Crystal record: RuCu5 (Cmmm)

This crystal was modelled from RuIr5 (Cmmm) by replacing Ir by Cu.

Method
The geometry is from r2SCAN (our DFT code, 500 eV cutoff) under symmetry constraints. Values from PBEsol (our DFT code) and the machine-learned potential MACE-MPA-0 follow a separate relaxation.

Computing times, on virtual CPUs of a shared AMD EPYC server
Method | k-points | One run
r2SCAN (our DFT code) | 10×10×10 | 98 s on 1 CPU
PBEsol (our DFT code) | 10×10×10 | 64 s on 1 CPU
OFR2 (VASP) | 10×10×10 | not given
r2SCAN+rVV10 (our DFT code) | 10×10×10 | 50 s on 1 CPU
MACE-MPA-0 | n/a | under 1 s on 1 CPU
One run is the wall time to compute the 6-atom cell from scratch, at fixed geometry with those k-points, plus any analysis of its bands, orbitals and charges, which differs between methods.

The density of states is a broadened average over interpolated bands, and can be 20% or more from the value at the Fermi level itself.

Structure
The crystal is orthorhombic (Cmmm). Its primitive cell in POSCAR format:
RuCu5
1.0
-1.8403 5.3169 0
-1.8403 -5.3169 0
0 0 3.6523
Ru Cu
1 5
Direct
0 0 0
0.5 0.5 0.5
0.6697 0.3303 0
0.3303 0.6697 0
0.8309 0.1691 0.5
0.1691 0.8309 0.5

Properties
Property | r2SCAN | PBEsol | MACE-MPA-0
Formation energy (eV/atom) | 0.193 | 0.199 | 0.177
Volume per atom (Å³) | 11.91 | 11.77 | 12.43
Bulk modulus (GPa) | n/a | 190 | 147
Density of states at E_F (states/eV per atom) | 0.78 | 0.83 | n/a
Shear modulus (GPa) | n/a | 56 | 53
Debye temperature from elasticity (K) | n/a | 352 | 344
Highest phonon at Γ (cm⁻¹) | 253 | 259 | 229

It has no band gap in r2SCAN, and the states at the Fermi level are mainly Ru d and Cu d.

Stability
At 0 K, r2SCAN finds no imaginary vibration at the zone centre. In r2SCAN it is unstable against its elements.